Trigonal ZnI2O6 from first principles

The starting structure is that of MgI2O6 (P3), with Mg replaced by Zn. Relaxed with PBE+D3(BJ) (GPAW) in place of PBE+D3(BJ) (Quantum ESPRESSO), this cell has a mean distance to the nearest neighbour of 1.91 Å in place of 1.88 Å, so its geometry is uncertain.

Method
Structure relaxed by PBE+D3(BJ) in the program Quantum ESPRESSO. Also run on that structure: the hybrid HSE06@PBE (GPAW). Relaxed separately: the machine-learned potential SevenNet-l3i5+D3(BJ).

Computing times, on virtual CPUs of a shared server
Method | k-points | One run
PBE+D3(BJ) (Quantum ESPRESSO) | 5×5×6 | 94 s on 4 CPUs
HSE06@PBE (GPAW) | 3×3×3 | not given
SevenNet-l3i5+D3(BJ) | n/a | under 1 s on 1 CPU
One run is the wall time to compute the 9-atom cell from scratch, at fixed geometry with those k-points, plus any analysis of its bands, orbitals and charges, which differs between methods.

Spin-orbit coupling is left out of the properties listed below, though the crystal holds I. The formation energy's elemental references include the I2 molecule.

Structure
The crystal is trigonal (P3). Its primitive cell in JSON:
{"lattice_angstrom": [[5.6039, 0.0, 0.0], [-2.802, 4.8531, 0.0], [0.0, 0.0, 4.7283]], "species": ["O", "O", "O", "O", "O", "O", "Zn", "I", "I"], "fractional": [[0.0681, 0.7544, 0.6631], [0.6863, 0.9319, 0.6631], [0.2456, 0.3137, 0.6631], [0.6151, 0.592, 0.1871], [0.9769, 0.3849, 0.1871], [0.408, 0.0231, 0.1871], [0.3333, 0.6667, 0.442], [0.0, 0.0, 0.4638], [0.6667, 0.3333, 0.9964]]}

Properties
Method | Band gap (eV) | Formation energy (eV/atom) | Volume per atom (Å³) | Bulk modulus (GPa)
PBE+D3(BJ) | 2.98 | −0.697 | 14.29 | n/a
HSE06@PBE | 4.27 | n/a | n/a | n/a
SevenNet-l3i5+D3(BJ) | n/a | −0.731 | 14.35 | 39

In PBE+D3(BJ) the gap is nearly direct; the valence edge is mainly O p; the conduction edge is mainly I p and O p. In GPAW, PBE+D3(BJ) gives a band gap of 2.56 eV.

Experiment
A sample of this composition has been made, with a cell that fits P21 (Liang et al., 2021).

Stability
At 0 K, SevenNet-l3i5+D3(BJ) finds no imaginary vibration in a supercell of 72 atoms.